Crystal record: SbFeAl2O6 (R3)

The starting structure is that of CrAl3O6 (R3), with Cr replaced by Fe, and the Al on one of its sites replaced by Sb.

Method
VASP relaxed the atoms and the lattice in PBE+U, with PBE PAW potentials (O, Al, Fe_pv, Sb), a 520 eV cutoff, Gaussian smearing of 0.05 eV, U = 5.3 eV on Fe d and 5×5×5 k-points along the computed cell's own vectors. r2SCAN was run once at that geometry, with no U, from the same starting spins. The spins are collinear and spin–orbit coupling is left out, so no moment has an orbital part. An atom's moment is the part within a sphere round it, so the atoms' moments needn't add up to the cell's. In a test, such moments on V to Ni lay typically 0.2 to 0.4 μB from measured ordered moments. In a test, a search of spin orders like the one below ended with antiparallel spins for three in four known antiferromagnets, and with parallel ones for seven in eight ferromagnets.

Computing times, on virtual CPUs of a shared server
Method | k-points | Work | Runs | Total CPU time
PBE+U (VASP) | 5×5×5 | 1 cell of 20 atoms, relaxed | 13 | 1.7 h
r2SCAN (VASP) | 5×5×5 | 1 cell of 20 atoms, fixed geometry | 1 | 35 min
A total includes any relaxation, mostly from another method's geometry, and further runs for band edges, spin states, other properties or references, whose cells and meshes can differ.

The PBE+U formation energy is against the pure elements, each relaxed by the same method but with no U on Fe. It includes the fitted corrections of Wang et al. (2021) that the Materials Project uses: −0.687 eV for each O and −2.256 eV for each Fe. In a test on known compounds, such values lay typically 0.05 eV per atom from measured enthalpies, and over 0.18 in one case of ten. It doesn't show whether the crystal is stable against other compounds.

Results
Net spin moment of the 20-atom cell: PBE+U gives 0.00 μB, r2SCAN gives 0.00 μB
Formation energy: PBE+U gives −2.412 eV/atom
Volume: PBE+U gives 10.65 Å³ per atom

In PBE+U the state given has antiparallel spins that cancel, and a gap at the computed k-points. Its spins started with sizes of 5 μB on Fe. The cell was doubled to hold this order. The crystal was first relaxed from a start with parallel spins, and two other patterns of signs were then tried at that geometry. The lower lay 8 meV per atom of Fe below the first state, so it was relaxed in its turn and is the one given. The first had parallel spins, with a net moment of 10.00 μB for this cell. So small a difference leaves the true order open. The relaxation kept the symmetry of the atoms and their starting spins. Any distortions of under 0.02 Å were then averaged out.

Structure
The crystal is trigonal (R3). Its 20-atom cell in JSON:
{"lattice_angstrom": [[-5.1499, 0.0, 0.0], [2.5749, 4.4599, 0.0], [0.0, -2.9733, -9.2739]], "species": ["O", "O", "O", "O", "O", "O", "O", "O", "O", "O", "O", "O", "Al", "Al", "Al", "Al", "Fe", "Fe", "Sb", "Sb"], "fractional": [[0.1275, 0.438, 0.13], [0.692, 0.8195, 0.13], [0.3105, 0.0025, 0.13], [0.8052, 0.238, 0.3608], [0.1228, 0.9281, 0.3608], [0.4327, 0.5555, 0.3608], [0.6275, 0.438, 0.63], [0.192, 0.8195, 0.63], [0.8105, 0.0025, 0.63], [0.3052, 0.238, 0.8608], [0.6228, 0.9281, 0.8608], [0.9327, 0.5555, 0.8608], [0.9225, 0.845, 0.7675], [0.5767, 0.1533, 0.73], [0.4225, 0.845, 0.2675], [0.0767, 0.1533, 0.23], [0.8194, 0.6388, 0.4582], [0.3194, 0.6388, 0.9582], [0.6853, 0.3706, 0.056], [0.1853, 0.3706, 0.556]]}

Spin moments in μB, in the same order of atoms:
PBE+U: −0.06 −0.06 −0.06 0.10 0.10 0.10 0.06 0.06 0.06 −0.10 −0.10 −0.10 0.00 0.00 0.00 0.00 4.26 −4.26 0.00 0.00
r2SCAN: −0.07 −0.07 −0.07 0.14 0.14 0.14 0.07 0.07 0.07 −0.14 −0.14 −0.14 0.00 0.00 0.00 0.00 4.06 −4.06 0.00 0.00